Crystal record: ZrMoTe4 (Pmmn)

This crystal was derived from ZrMoS4 (Pmmn; itself made from MoS2 by substitution) by replacing S by Te.

Method
Structure relaxed by r2SCAN+rVV10 in a DFT program. Also run on that structure: the hybrid HSE06. Relaxed separately: rVV10.

Computing times, on virtual CPUs of a shared AMD EPYC server
Method | k-points | One run
r2SCAN+rVV10 | 8×2×5 | 1.8 min on 2 CPUs
rVV10 | 8×2×5 | 1.9 min on 1 CPU
r2SCAN | 8×2×5 | 87 s on 1 CPU
HSE06 | 8×2×5 | 3.5 min on 6 CPUs
One run is the wall time to compute the 12-atom cell from scratch, at fixed geometry with those k-points, plus any analysis of its bands, orbitals and charges, which differs between methods.

HSE06 tends to make a metal's bands too wide and its moments too large, so a GGA is often nearer to measurement. The density of states is a broadened average over interpolated bands, and can be 20% or more from the value at the Fermi level itself.

Structure
The crystal is orthorhombic (Pmmn). Its primitive cell in JSON:
{"lattice_angstrom": [[3.713, 0.0, 0.0], [0.0, 13.9264, 0.0], [0.0, 0.0, 6.4694]], "species": ["Te", "Te", "Te", "Te", "Te", "Te", "Te", "Te", "Zr", "Zr", "Mo", "Mo"], "fractional": [[0.0, 0.1369, 0.097], [0.5, 0.3631, 0.903], [0.0, 0.8631, 0.097], [0.5, 0.6369, 0.903], [0.5, 0.1248, 0.5715], [0.0, 0.3752, 0.4285], [0.5, 0.8752, 0.5715], [0.0, 0.6248, 0.4285], [0.0, 0.5, 0.0616], [0.5, 0.0, 0.9384], [0.5, 0.5, 0.5923], [0.0, 0.0, 0.4077]]}

Properties
Formation energy (eV/atom): r2SCAN+rVV10 gives −0.544, rVV10 gives −0.391
Volume per atom (Å³): r2SCAN+rVV10 gives 27.88, rVV10 gives 28.74
Bulk modulus (GPa): rVV10 gives 37
Density of states within 0.4 eV of E_F (states/eV per atom): r2SCAN+rVV10 gives 0.62, HSE06 gives 0.40, rVV10 gives 0.76

It has no band gap in r2SCAN+rVV10, and the states at the Fermi level are mainly Mo d and Te p. It has none in HSE06 either.

Stability
At 0 K, r2SCAN+rVV10 finds no imaginary vibration at the zone centre.